Relaxed structures: NaBa3Ta2O9

One point defect at a time was put into NaBa3Ta2O9: O vacancy (next to 1 Ta); Ba vacancy (site 2 of 2); Ta vacancy. The perfect cell has 45 atoms. Its lattice was held, and the atoms relaxed.

A neutral O vacancy (next to 1 Ta) in NaBa3Ta2O9 (P-3m1), 45-atom cell, relaxed in r2SCAN:
44
Lattice="5.8812 0 7.3128 -2.9406 5.0933 7.3128 -2.9406 -5.0933 7.3128" pbc="T T T"
Na 0.005 0.01 0.053
Ba 0.017 -0.069 3.602
O -1.561 -0.909 5.923
O 1.628 -0.807 5.922
O -0.429 2.121 6.12
Na -0.018 0.06 7.304
Ba -2.915 -1.686 8.378
Ba 2.953 -1.69 8.451
Ba 0.063 3.339 8.511
O -2.815 3.21 8.586
O -1.367 -4.196 8.71
O -0.032 -1.795 8.736
O 1.617 0.885 8.656
O 4.394 0.914 8.767
O -1.55 0.729 8.877
Ta 0.079 -3.436 9.68
Ta -2.931 1.7 9.707
Ta 2.953 1.692 9.726
O 4.399 -2.471 10.861
Ba 0.071 0.022 10.923
O 1.427 2.532 10.916
O 1.474 -2.565 10.959
O 2.922 0.017 10.994
O -1.508 2.561 11.005
O -3.151 0.002 11.15
O -1.459 -2.58 11.152
Ta -2.855 -1.747 12.074
Ta 2.97 -1.742 12.175
Ta 0.041 3.413 12.197
O 3.063 -3.377 13.171
O 1.552 -1.021 13.249
O -0.005 1.823 13.242
O 1.481 4.165 13.208
O -1.955 -0.751 13.409
Ba 2.823 1.561 13.447
Ba -2.843 1.84 13.441
Ba 0.176 -3.483 13.49
Na -0.036 -0.039 14.567
O 0.023 -1.824 15.978
O -1.506 0.939 15.96
O 1.596 0.865 15.974
Ba -0.014 0.011 18.116
O -2.902 0.006 18.258
O 1.394 -2.425 18.39

A neutral O vacancy (next to 1 Ta) in NaBa3Ta2O9 (P-3m1), 45-atom cell, relaxed in PBEsol:
44
Lattice="5.8444 0 7.2766 -2.9222 5.0614 7.2766 -2.9222 -5.0614 7.2766" pbc="T T T"
Ba 0.025 -0.074 3.563
O -1.54 -0.897 5.898
O 1.617 -0.785 5.897
O -0.481 2.137 6.118
Na -0.019 0.077 7.259
Na -2.885 5.051 7.31
Ba -2.889 -1.67 8.325
Ba 2.925 -1.681 8.407
O -2.758 3.177 8.526
Ba 0.071 3.321 8.47
O 1.594 0.878 8.613
O -1.395 -4.148 8.691
O -0.023 -1.768 8.687
O 4.369 0.876 8.706
O -1.535 0.672 8.862
Ta 0.071 -3.403 9.642
Ta -2.912 1.678 9.661
Ta 2.946 1.679 9.676
O 4.368 -2.437 10.781
O 1.464 -2.547 10.91
Ba 0.087 0.024 10.855
O 2.9 0.022 10.946
O 1.417 2.517 10.855
O -1.505 2.543 10.958
O -1.432 -2.556 11.133
O -3.161 0.019 11.114
Ta -2.848 -1.724 12.031
Ta 2.959 -1.732 12.11
Ta 0.04 3.391 12.131
O 3.065 -3.374 13.093
O 1.488 4.137 13.141
O 1.538 -1.026 13.194
O -0.01 1.802 13.183
Ba 0.217 -3.483 13.421
O -1.987 -0.715 13.38
Ba 2.787 1.55 13.376
Ba -2.819 1.839 13.372
Na -0.045 -0.047 14.485
O 0.032 -1.808 15.886
O -1.497 0.928 15.883
O 1.58 0.85 15.881
Ba -0.018 0.009 18.009
O -2.886 0.004 18.167
O 1.386 -2.413 18.287

A neutral Ba vacancy (site 2 of 2) in NaBa3Ta2O9 (P-3m1), 45-atom cell, relaxed in r2SCAN:
{"group": "R3", "cell": {"a": 10.187, "c": 21.938}, "sites": [["Ba", "3a", 0, 0, 0.6144], ["Ba", "3a", 0, 0, 0.9485], ["Ba", "9b", 0.0016, 0.6678, 0.835], ["Ba", "9b", 0.007, 0.3403, 0.0497], ["Na", "9b", 0.0065, 0.6678, 0.9992], ["O", "9b", 0.0007, 0.1731, 0.1649], ["O", "9b", 0.0031, 0.167, 0.5014], ["O", "9b", 0.005, 0.8466, 0.7285], ["O", "9b", 0.0187, 0.4948, 0.6046], ["O", "9b", 0.1557, 0.1542, 0.0633], ["O", "9b", 0.1597, 0.3484, 0.272], ["O", "9b", 0.1619, 0.3347, 0.6004], ["O", "9b", 0.1633, 0.16, 0.4015], ["O", "9b", 0.1681, 0.0036, 0.8317], ["Ta", "3a", 0, 0, 0.112], ["Ta", "3a", 0, 0, 0.4435], ["Ta", "3a", 0, 0, 0.7772], ["Ta", "9b", 0.0011, 0.3294, 0.2221]]}

A neutral Ba vacancy (site 2 of 2) in NaBa3Ta2O9 (P-3m1), 45-atom cell, relaxed in PBEsol:
{"group": "R3", "cell": {"a": 10.123, "c": 21.83}, "sites": [["Ba", "3a", 0, 0, 0.6144], ["Ba", "3a", 0, 0, 0.9487], ["Ba", "9b", 0.0004, 0.3275, 0.383], ["Ba", "9b", 0.0011, 0.6677, 0.8346], ["Na", "9b", 0.007, 0.668, 0.9991], ["O", "9b", 0.0026, 0.1739, 0.165], ["O", "9b", 0.0026, 0.8444, 0.728], ["O", "9b", 0.0048, 0.1674, 0.5015], ["O", "9b", 0.0223, 0.4959, 0.6055], ["O", "9b", 0.1597, 0.1517, 0.063], ["O", "9b", 0.1599, 0.3502, 0.2731], ["O", "9b", 0.1647, 0.334, 0.5994], ["O", "9b", 0.1672, 0.159, 0.4018], ["O", "9b", 0.1681, 0.0028, 0.8314], ["Ta", "3a", 0, 0, 0.1121], ["Ta", "3a", 0, 0, 0.4437], ["Ta", "3a", 0, 0, 0.7772], ["Ta", "9b", 0.001, 0.3301, 0.222]]}

A neutral Ta vacancy in NaBa3Ta2O9 (P-3m1), 45-atom cell, relaxed in r2SCAN:
{"group": "R3", "cell": {"a": 10.187, "c": 21.938}, "sites": [["Ba", "3a", 0, 0, 0.2797], ["Ba", "3a", 0, 0, 0.6122], ["Ba", "3a", 0, 0, 0.935], ["Ba", "9b", 0.0165, 0.6678, 0.8345], ["Ba", "9b", 0.0313, 0.3356, 0.3866], ["Na", "9b", 0.0036, 0.6677, 0.9973], ["O", "9b", 0.0023, 0.9193, 0.0657], ["O", "9b", 0.0045, 0.2135, 0.1552], ["O", "9b", 0.0154, 0.8475, 0.7311], ["O", "9b", 0.0318, 0.1722, 0.5054], ["O", "9b", 0.1616, 0.341, 0.2682], ["O", "9b", 0.1625, 0.3542, 0.6124], ["O", "9b", 0.166, 0.3487, 0.933], ["O", "9b", 0.1676, 0.0189, 0.8357], ["O", "9b", 0.1698, 0.147, 0.399], ["Ta", "3a", 0, 0, 0.4465], ["Ta", "3a", 0, 0, 0.7773], ["Ta", "9b", 0.0014, 0.3393, 0.2221]]}

A neutral Ta vacancy in NaBa3Ta2O9 (P-3m1), 45-atom cell, relaxed in PBEsol:
{"group": "R3", "cell": {"a": 10.123, "c": 21.83}, "sites": [["Ba", "3a", 0, 0, 0.2834], ["Ba", "3a", 0, 0, 0.6118], ["Ba", "3a", 0, 0, 0.9357], ["Ba", "9b", 0.0207, 0.6689, 0.8329], ["Ba", "9b", 0.035, 0.3369, 0.3865], ["Na", "9b", 0.0006, 0.663, 0.6636], ["O", "9b", 0.0034, 0.9188, 0.0662], ["O", "9b", 0.0093, 0.2209, 0.1524], ["O", "9b", 0.0168, 0.8469, 0.7315], ["O", "9b", 0.0413, 0.1749, 0.5068], ["O", "9b", 0.1603, 0.3638, 0.6161], ["O", "9b", 0.1679, 0.3483, 0.2672], ["O", "9b", 0.168, 0.0205, 0.8365], ["O", "9b", 0.172, 0.1454, 0.3991], ["O", "9b", 0.1751, 0.3616, 0.9301], ["Ta", "3a", 0, 0, 0.4474], ["Ta", "3a", 0, 0, 0.778], ["Ta", "9b", 0.0022, 0.3402, 0.2221]]}
